Relaxed structures: GeSSe

Biaxial strain was applied to a sheet of GeSSe in its plane. Positive strain is tensile. Only the atoms relaxed in the strained cells.

A sheet of GeSSe, -3% biaxial strain in its plane, relaxed in PBE (GPAW) (doubtful: the k-mesh, or the interpolation on it, may be too coarse):
3
Lattice="3.4292 0 0 -1.7146 2.9698 0 0 0 15.8996" pbc="T T F"
Se 0 0 6.438
Ge 0 1.98 8.048
S 1.715 0.99 9.439

A sheet of GeSSe, -1.5% biaxial strain in its plane, relaxed in PBE (GPAW):
3
Lattice="3.4823 0 0 -1.7411 3.0157 0 0 0 15.8996" pbc="T T F"
Se 0 0 6.483
Ge 0 2.01 8.024
S 1.741 1.005 9.416

A sheet of GeSSe, +1.5% biaxial strain in its plane, relaxed in PBE (GPAW):
3
Lattice="3.5883 0 0 -1.7942 3.1076 0 0 0 15.8996" pbc="T T F"
Se 0 0 6.51
Ge 0 2.072 8.023
S 1.794 1.036 9.392

A sheet of GeSSe, +3% biaxial strain in its plane, relaxed in PBE (GPAW):
3
Lattice="3.6414 0 0 -1.8207 3.1535 0 0 0 15.8996" pbc="T T F"
Se 0 0 6.523
Ge 0 2.102 8.022
S 1.821 1.051 9.379
